Orthorhombic NiGaSe2 from first principles

NiGaSe2 was modelled from NiGaSe2 (I-42d) by rearranging the Ni and Ga atoms into a pattern of space group Amm2.

We optimised the atoms and lattice with plane-wave r2SCAN in VASP, keeping the symmetry. For comparison we relaxed it with PBEsol (VASP) and the machine-learned potential MACE-MPA-0.

Computing times, on virtual CPUs of a shared Intel Xeon server
Method | k-points | One run
r2SCAN (VASP) | 5×5×4 | not given
r2SCAN (GPAW) | 5×5×4 | 26 min on 8 CPUs
PBEsol (VASP) | 5×5×4 | not given
MACE-MPA-0 | n/a | under 1 s on 1 CPU
PBEsol+DMFT (w2dynamics) | 6×6×4 | not given
One run is the wall time to compute the 16-atom cell from scratch, at fixed geometry with those k-points, plus any analysis of its bands, orbitals and charges, which differs between methods. DMFT's k-points and times are for primitive cells, which can have fewer atoms, and one run covers its bands and all the iterations of its loop.

The properties listed below are for a state with no moment on Ni. The density of states is a broadened average over interpolated bands, and can be 20% or more from the value at the Fermi level itself.

data_NiGaSe2
_symmetry_space_group_name_H-M 'Amm2'
_symmetry_Int_Tables_number 38
_cell_length_a 7.78
_cell_length_b 7.806
_cell_length_c 10.981
_cell_angle_alpha 90
_cell_angle_beta 90
_cell_angle_gamma 90
loop_
_atom_site_label
_atom_site_fract_x
_atom_site_fract_y
_atom_site_fract_z
Ni1 0 0.2595 0.2583
Ga1 0.5 0.2679 0.2393
Ni2 0.2396 0 0.9926
Ga2 0.2366 0 0.5097
Se1 0 0 0.3657
Se2 0.5 0 0.8888
Se3 0.2332 0.2348 0.1251
Se4 0 0 0.8735
Se5 0.5 0 0.3717

At 0 K, MACE-MPA-0 finds no imaginary vibration in a supercell of 64 atoms. In r2SCAN another ordering, of space group Pmm2, lies 20 meV/atom lower.

Property | Method and value
Formation energy (eV/atom) | r2SCAN gives −0.424, PBEsol gives −0.357, MACE-MPA-0 gives −0.369
Volume per atom (Å³) | r2SCAN gives 20.84, PBEsol gives 20.58, MACE-MPA-0 gives 21.28
Bulk modulus (GPa) | MACE-MPA-0 gives 63
Density of states within 0.4 eV of E_F (states/eV per atom) | r2SCAN gives 0.55, PBEsol gives 0.55

It has no band gap in r2SCAN, and the states at the Fermi level are mainly Ni d. Dynamical mean-field theory (PBEsol+DMFT in w2dynamics; U = 8.5 eV and J = 0.93 eV on Ni d; a static U of 3 eV on Se p) describes the paramagnet at 600 K. Such results depend on U and J, and some true Mott insulators stay metals. The paramagnet is a Fermi liquid. It has a mass enhancement of 4.6 and unscreened d moments of up to 0.7 μB.